Relaxed structures from a DFT study of Si on O's site in ZnO (P63mc)

They can include metastable forms and reference structures, such as a clean host or a free molecule. Learned potentials proposed many of the starting structures, and made any amorphous part.

A periodic cell (O35SiZn36), relaxed in DD-RSH-CAM:
72
Lattice="9.7064 0 0 4.8532 8.406 0 0 0 10.4233" pbc="T T T"
Zn 4.819 4.612 0
Zn 8.114 4.661 0.01
Zn 12.949 7.499 0
Si 10.456 2.087 1.735
O 2.501 1.945 1.889
O 6.678 1.833 1.992
O 4.8 4.478 1.982
O 8.079 4.704 1.995
O 11.353 4.87 1.966
O 6.466 7.205 1.973
O 9.709 7.54 1.99
O 12.981 7.474 1.978
Zn 3.095 3.736 2.597
Zn 6.512 3.72 2.602
Zn 4.786 6.353 2.551
Zn 8.149 6.531 2.614
Zn 11.364 6.641 2.626
Zn 5.22 0.843 2.702
Zn 8.386 0.901 2.659
Zn 9.699 3.967 2.77
Zn 1.35 0.336 3.047
O 4.849 6.493 4.548
O 8.093 0.947 4.641
O 4.877 0.961 4.568
O 3.207 3.724 4.561
O 6.458 3.745 4.578
O 8.115 6.563 4.589
O 11.32 6.61 4.598
O 9.703 3.851 4.755
O 1.66 0.813 4.867
Zn 3.263 1.881 5.213
Zn 6.496 1.903 5.244
Zn 9.728 1.927 5.178
Zn 4.826 4.632 5.222
Zn 8.033 4.709 5.244
Zn 11.367 4.748 5.231
Zn 12.976 7.475 5.21
Zn 6.464 7.289 5.338
Zn 9.701 7.497 5.277
O 3.272 1.889 7.172
O 6.437 1.884 7.198
O 9.696 1.885 7.176
O 4.829 4.645 7.193
O 8.019 4.71 7.189
O 11.36 4.724 7.181
O 6.447 7.361 7.243
O 12.949 7.445 7.173
O 9.69 7.503 7.241
Zn 1.641 0.881 7.612
Zn 8.064 0.917 7.708
Zn 9.694 3.807 7.656
Zn 3.206 3.733 7.838
Zn 11.323 6.565 7.848
Zn 4.841 0.962 7.886
Zn 6.454 3.744 7.851
Zn 4.814 6.493 7.874
Zn 8.093 6.533 7.904
O 1.687 0.805 9.545
O 9.671 3.851 9.588
O 8.045 0.908 9.668
O 3.179 3.724 9.811
O 6.471 3.734 9.825
O 4.824 6.487 9.838
O 11.316 6.579 9.809
O 4.83 0.993 9.885
O 8.096 6.546 9.856
Zn 9.723 1.873 9.976
Zn 3.114 1.838 10.344
Zn 6.523 1.869 10.416
Zn 11.248 4.685 10.415
Zn 6.439 7.472 10.422
Zn 9.701 7.499 10.418

A periodic cell (O35SiZn36, charge +2), relaxed in HSE06:
72
Lattice="9.7064 0 0 4.8532 8.406 0 0 0 10.4233" pbc="T T T"
Zn 6.537 1.86 0.038
Zn 9.894 1.994 0.028
Zn 8.052 4.672 0.013
Zn 6.452 7.448 0.018
Zn 9.695 7.459 0.006
Zn 12.964 7.534 0.039
Zn 4.832 4.662 0.14
Si 2.096 3.107 1.209
O 6.452 1.827 2.003
O 8.168 4.603 1.988
O 9.695 7.458 1.976
O 12.904 7.475 2.006
O 6.459 7.566 1.994
O 4.916 4.7 2.112
O 3.061 2.119 2.17
O 11.488 4.426 2.19
Zn 4.827 0.923 2.581
Zn 8.176 0.979 2.623
Zn 6.536 3.692 2.611
Zn 8.063 6.515 2.565
Zn 11.311 6.498 2.578
Zn 4.851 6.609 2.614
Zn 1.219 0.96 2.691
Zn 9.504 3.331 2.684
Zn 3.549 3.896 3.161
O 8.055 6.519 4.526
O 1.575 0.905 4.648
O 4.794 0.939 4.562
O 7.983 0.871 4.608
O 6.436 3.705 4.583
O 9.661 3.708 4.642
O 4.814 6.523 4.585
O 11.3 6.486 4.567
O 3.237 3.732 5.039
Zn 9.668 7.449 5.12
Zn 9.598 1.801 5.17
Zn 6.435 1.853 5.223
Zn 8.041 4.679 5.175
Zn 11.189 4.691 5.246
Zn 6.457 7.424 5.187
Zn 12.913 7.446 5.222
Zn 3.189 1.732 5.269
Zn 5.028 4.771 5.349
O 9.664 1.84 7.121
O 7.981 4.692 7.137
O 6.437 7.376 7.149
O 9.656 7.444 7.106
O 6.506 1.877 7.208
O 12.972 7.498 7.206
Zn 3.232 3.732 7.267
O 4.868 4.679 7.299
O 3.235 1.811 7.376
O 11.277 4.696 7.38
Zn 9.532 3.678 7.642
Zn 1.486 0.819 7.666
Zn 4.972 0.854 7.74
Zn 11.317 6.687 7.731
Zn 8.06 6.52 7.832
Zn 8.107 0.944 7.899
Zn 6.464 3.715 7.912
Zn 4.832 6.543 7.914
O 1.586 0.808 9.626
O 9.563 3.782 9.6
Zn 11.202 4.753 9.604
O 4.951 0.903 9.746
Zn 3.254 1.721 9.651
O 11.348 6.635 9.74
O 8.08 6.538 9.811
O 8.227 1.016 9.888
O 6.397 3.733 9.876
O 4.815 6.483 9.879
O 3.057 3.639 10.312

A periodic cell (O35SiZn36, charge +2), relaxed in DD-RSH-CAM:
72
Lattice="9.7064 0 0 4.8532 8.406 0 0 0 10.4233" pbc="T T T"
Zn 6.521 1.857 0.031
Zn 8.052 4.671 0.004
Zn 6.45 7.449 0.01
Zn 9.695 7.456 0.005
Zn 12.952 7.519 0.033
Zn 4.836 4.666 0.147
Si 2.089 3.114 1.213
O 6.439 1.835 1.999
O 8.156 4.614 1.985
O 9.7 7.458 1.98
O 12.904 7.459 2.002
O 6.463 7.553 1.99
O 4.912 4.699 2.12
O 3.056 2.147 2.168
O 11.511 4.415 2.2
Zn 4.832 0.92 2.588
Zn 8.135 0.954 2.637
Zn 6.531 3.696 2.609
Zn 8.068 6.518 2.567
Zn 11.314 6.495 2.583
Zn 4.854 6.606 2.614
Zn 1.292 0.944 2.71
Zn 9.515 3.39 2.706
Zn 3.549 3.889 3.166
O 8.059 6.521 4.529
O 4.797 0.938 4.566
O 7.986 0.872 4.621
O 6.441 3.711 4.581
O 4.823 6.524 4.585
O 11.302 6.488 4.571
O 1.589 0.906 4.671
O 9.665 3.715 4.67
O 3.249 3.737 5.05
Zn 9.671 7.448 5.127
Zn 9.605 1.801 5.173
Zn 6.438 1.859 5.224
Zn 8.039 4.683 5.182
Zn 11.201 4.695 5.25
Zn 6.46 7.423 5.195
Zn 12.919 7.445 5.223
Zn 3.202 1.735 5.285
Zn 5.032 4.773 5.348
O 9.661 1.836 7.125
O 7.98 4.691 7.14
O 9.66 7.447 7.109
O 6.496 1.879 7.207
Zn 3.241 3.737 7.238
O 6.437 7.38 7.154
O 12.967 7.488 7.206
O 4.872 4.682 7.29
O 3.236 1.817 7.384
O 11.283 4.692 7.385
Zn 9.534 3.68 7.63
Zn 1.492 0.823 7.664
Zn 4.965 0.856 7.743
Zn 11.314 6.681 7.733
Zn 8.06 6.521 7.828
Zn 8.098 0.938 7.878
Zn 6.46 3.717 7.909
Zn 4.834 6.539 7.911
O 1.585 0.809 9.618
Zn 3.245 1.734 9.636
O 9.556 3.784 9.582
Zn 11.202 4.737 9.58
O 4.933 0.9 9.742
O 11.336 6.618 9.733
O 8.079 6.538 9.81
O 8.197 0.998 9.871
O 6.395 3.732 9.876
O 4.814 6.483 9.878
O 3.048 3.64 10.338
Zn 9.868 1.986 10.384

A periodic cell (O35SiZn36, charge +2), relaxed in r2SCAN:
72
Lattice="9.7064 0 0 4.8532 8.406 0 0 0 10.4233" pbc="T T T"
Zn 6.547 1.863 0.049
Zn 8.052 4.676 0.016
Zn 6.453 7.452 0.025
Zn 9.699 7.462 0.005
Zn 12.966 7.543 0.049
Zn 9.907 2.005 0.064
Zn 4.829 4.664 0.132
Si 2.1 3.108 1.215
O 6.453 1.821 2.01
O 8.173 4.601 1.988
O 9.691 7.457 1.971
O 12.899 7.48 2.012
O 6.455 7.573 1.998
O 4.915 4.696 2.105
O 3.063 2.108 2.173
O 11.484 4.429 2.197
Zn 4.814 0.922 2.575
Zn 8.189 0.986 2.617
Zn 6.538 3.689 2.614
Zn 8.059 6.515 2.561
Zn 11.303 6.488 2.569
Zn 4.846 6.606 2.614
Zn 1.183 0.97 2.678
Zn 9.492 3.295 2.671
Zn 3.561 3.892 3.178
O 8.056 6.521 4.522
O 1.566 0.907 4.632
O 4.793 0.941 4.558
O 7.976 0.867 4.599
O 6.44 3.703 4.583
O 9.659 3.703 4.624
O 4.814 6.523 4.584
O 11.303 6.485 4.559
O 3.236 3.724 5.053
Zn 9.673 7.449 5.111
Zn 9.59 1.799 5.165
Zn 6.433 1.852 5.225
Zn 8.047 4.683 5.175
Zn 11.187 4.688 5.239
Zn 6.461 7.428 5.184
Zn 12.912 7.443 5.222
Zn 3.182 1.72 5.276
Zn 5.034 4.772 5.353
O 9.663 1.841 7.117
O 7.973 4.697 7.135
O 6.438 7.372 7.145
O 9.653 7.441 7.098
O 6.516 1.88 7.208
O 12.979 7.506 7.206
Zn 3.22 3.723 7.283
O 4.86 4.676 7.304
O 3.236 1.798 7.378
O 11.267 4.701 7.372
Zn 9.524 3.679 7.636
Zn 1.48 0.815 7.666
Zn 4.984 0.85 7.737
Zn 11.32 6.696 7.731
Zn 8.06 6.522 7.833
Zn 8.111 0.946 7.917
Zn 6.46 3.716 7.913
Zn 4.834 6.542 7.916
O 1.586 0.814 9.629
Zn 3.267 1.724 9.644
O 9.561 3.779 9.599
Zn 11.205 4.758 9.595
O 4.969 0.906 9.748
O 11.357 6.644 9.743
O 8.08 6.542 9.81
O 8.246 1.028 9.904
O 6.397 3.733 9.876
O 4.815 6.487 9.879
O 3.056 3.639 10.306
